Relaxed structures: MgNiTi2O6

Hydrostatic pressure was applied to MgNiTi2O6. The atoms and the lattice relaxed at each pressure.

MgNiTi2O6 (R3), at 2.5 GPa, spin-polarized, relaxed in PBEsol (VASP):
{"group": "R3", "cell": {"a": 5.001, "c": 13.668}, "sites": [["Mg", "3a", 0, 0, 0.6465], ["Ni", "3a", 0, 0, 0.3491], ["O", "9b", 0.0098, 0.6964, 0.7535], ["O", "9b", 0.0392, 0.3532, 0.9149], ["Ti", "3a", 0, 0, 0.1435], ["Ti", "3a", 0, 0, 0.8557]]}

MgNiTi2O6 (R3), at 5 GPa, spin-polarized, relaxed in PBEsol (VASP):
{"group": "R3", "cell": {"a": 4.984, "c": 13.591}, "sites": [["Mg", "3a", 0, 0, 0.3536], ["Ni", "3a", 0, 0, 0.6508], ["O", "9b", 0.0185, 0.3131, 0.7516], ["O", "9b", 0.0294, 0.6757, 0.9133], ["Ti", "3a", 0, 0, 0.1443], ["Ti", "3a", 0, 0, 0.8565]]}

MgNiTi2O6 (R3), at 7.5 GPa, spin-polarized, relaxed in PBEsol (VASP):
{"group": "R3", "cell": {"a": 4.969, "c": 13.517}, "sites": [["Mg", "3a", 0, 0, 0.6464], ["Ni", "3a", 0, 0, 0.3493], ["O", "9b", 0.0083, 0.6958, 0.7532], ["O", "9b", 0.0383, 0.3539, 0.9152], ["Ti", "3a", 0, 0, 0.1434], ["Ti", "3a", 0, 0, 0.8557]]}
